Crystal record: P2S (P21/m)

This crystal was derived from P2Se (P21/m) by replacing Se by S.

The geometry is from r2SCAN+D3(BJ) (VASP, 450 eV cutoff) under symmetry constraints. Single-point runs followed with the hybrid HSE06+D3(BJ) (VASP). Values from rev-vdW-DF2 (Quantum ESPRESSO) follow a separate relaxation.

Computing times, on virtual CPUs of a shared Intel Xeon server
Method | k-points | One run
r2SCAN+D3(BJ) (VASP) | 8×11×5 | not given
r2SCAN+D3(BJ) (GPAW) | 8×11×5 | 2.3 min on 4 CPUs
rev-vdW-DF2 (Quantum ESPRESSO) | 8×11×5 | not given
r2SCAN+rVV10 (VASP) | 8×11×5 | not given
Hartree-Fock (VASP) | 4×6×3 | not given
HSE06+D3(BJ) (VASP) | 8×10×6 | not given
One run is the wall time to compute the 6-atom cell from scratch, at fixed geometry with those k-points, plus any analysis of its bands, orbitals and charges, which differs between methods. HSE06+D3(BJ) (VASP) takes its exact exchange from every second k-point along each axis.

The HSE06+D3(BJ) k-mesh misses a band edge, which was reached by a step of 0.16 eV along the r2SCAN+D3(BJ) bands. The formation energy's elemental references include orthorhombic P and the S8 molecule.

data_P2S
_symmetry_space_group_name_H-M 'P21/m'
_symmetry_Int_Tables_number 11
_cell_length_a 5.24
_cell_length_b 3.247
_cell_length_c 7.218
_cell_angle_alpha 90
_cell_angle_beta 108.09
_cell_angle_gamma 90
loop_
_atom_site_label
_atom_site_fract_x
_atom_site_fract_y
_atom_site_fract_z
P1 0.035 0.75 0.1096
P2 0.3802 0.25 0.8598
S1 0.6849 0.25 0.3482

Property | r2SCAN+D3(BJ) | HSE06+D3(BJ) | rev-vdW-DF2
Band gap (eV) | 0.55 | 0.87 | 0.30
Formation energy (eV/atom) | −0.095 | n/a | −0.105
Volume per atom (Å³) | 19.46 | n/a | 19.76
Bulk modulus (GPa) | n/a | n/a | 32

In r2SCAN+D3(BJ) the gap is indirect; the valence edge is mainly S p and P p; the conduction edge is mainly P s, P p and S p. Hartree-Fock typically makes a semiconductor's gap 5.9 eV too wide. Hartree-Fock in the program VASP disagrees on the band gap, giving 5.59 eV. BEEF-vdW in the program VASP disagrees on the volume per atom, giving 21.74 Å³.

At 0 K, rev-vdW-DF2 finds no imaginary vibration at the zone centre.